Fe6CoNi (Amm2)

The starting structure is that of Fe (Im-3m), with 1/8 of the Fe replaced by Ni and 1/8 of the Fe replaced by Co in one ordered arrangement.

Structure relaxed by PBEsol in the program VASP. Also run on that structure: SCAN (VASP). Relaxed separately: the machine-learned potential PET-OMat-S.

Computing times, on virtual CPUs of a shared server
Method | k-points | One run
PBEsol (VASP) | 9×8×8 | 2.8 min on 6 CPUs
SCAN (VASP) | 9×8×8 | 7.6 min on 12 CPUs
PET-OMat-S | n/a | under 1 s on 1 CPU
One run is the wall time to compute the 8-atom cell from scratch, at fixed geometry with those k-points, plus any analysis of its bands, orbitals and charges, which differs between methods.

The density of states is a broadened average over interpolated bands, and can be 20% or more from the value at the Fermi level itself. Bulk Fe6CoNi was computed with parallel spins. At its relaxed geometry under PBEsol, one antiparallel start ends about 265 meV per magnetic atom higher, and no other order was tried.

data_Fe6CoNi
_symmetry_space_group_name_H-M 'Amm2'
_symmetry_Int_Tables_number 38
_cell_length_a 3.964
_cell_length_b 5.624
_cell_length_c 7.929
_cell_angle_alpha 90
_cell_angle_beta 90
_cell_angle_gamma 90
loop_
_atom_site_label
_atom_site_fract_x
_atom_site_fract_y
_atom_site_fract_z
Fe1 0 0 0
Fe2 0 0.2497 0.2504
Fe3 0.5 0.2543 0.4994
Fe4 0.5 0 0.7477
Co1 0.5 0 0.2526
Ni1 0 0 0.5001

At 0 K, PET-OMat-S finds no imaginary vibration in a supercell of 64 atoms.

Property | Method and value
Formation energy (eV/atom) | PBEsol gives 0.018, PET-OMat-S gives −0.006
Spin moment per atom (μB) | PBEsol gives 2.20, SCAN gives 2.37
Volume per atom (Å³) | PBEsol gives 11.05, PET-OMat-S gives 11.52
Bulk modulus (GPa) | PET-OMat-S gives 160
Density of states at E_F (states/eV per atom) | PBEsol gives 0.92, SCAN gives 0.36

It has no band gap in PBEsol, and the states at the Fermi level are mainly Fe d.